Orthorhombic Ti2TaNbCu2Ru2 from first principles

Ti2TaNbCu2Ru2 was built from Ti2TaNbRu4 (P4/mmm; itself made from TiTaRu2 by substitution) by making a 2 + 2 superlattice of Ru and Cu (100) planes ({110} on the underlying cubic axes).

We optimised the atoms and lattice with plane-wave r2SCAN in VASP, keeping the symmetry. We then ran WC (GPAW) on the result. For comparison we relaxed it with PBEsol (VASP) and the machine-learned potential MACE-MPA-0.

Computing times, on virtual CPUs of a shared server
Method | k-points | One run
r2SCAN (VASP) | 7×5×4 | not given
r2SCAN (GPAW) | 7×5×4 | 27 min on 8 CPUs
PBEsol (VASP) | 7×5×4 | not given
WC (GPAW) | 7×5×4 | 5.6 min on 8 CPUs
MACE-MPA-0 | n/a | under 1 s on 1 CPU
One run is the wall time to compute the 16-atom cell from scratch, at fixed geometry with those k-points, plus any analysis of its bands, orbitals and charges, which differs between methods.

The density of states is a broadened average over interpolated bands, and can be 20% or more from the value at the Fermi level itself.

Property | Method and value
Formation energy (eV/atom) | r2SCAN gives −0.272, PBEsol gives −0.229, MACE-MPA-0 gives −0.222
Volume per atom (Å³) | r2SCAN gives 14.92, PBEsol gives 14.61, MACE-MPA-0 gives 15.04
Bulk modulus (GPa) | MACE-MPA-0 gives 174
Density of states within 0.4 eV of E_F (states/eV per atom) | r2SCAN gives 0.63, PBEsol gives 0.72, WC gives 0.74

It has no band gap in r2SCAN.

At 0 K, MACE-MPA-0 finds it unstable, with imaginary vibration in a supercell of 64 atoms (down to 45i cm⁻¹).

Orthorhombic, Pmm2 (No. 25), with a = 4.385 Å, b = 6.227 Å, c = 8.739 Å
Ti 1b (0, 1/2, 0.011), 1b (0, 1/2, 0.491), 1c (1/2, 0, 0.245), 1c (1/2, 0, 0.751)
Nb 1d (1/2, 1/2, 0.256), 1d (1/2, 1/2, 0.743)
Cu 2g (0, 0.229, 0.254), 2h (1/2, 0.235, 0.497)
Ru 2g (0, 0.251, 0.749), 2h (1/2, 0.251, 0.001)
Ta 1a (0, 0, 0.998), 1a (0, 0, 0.504)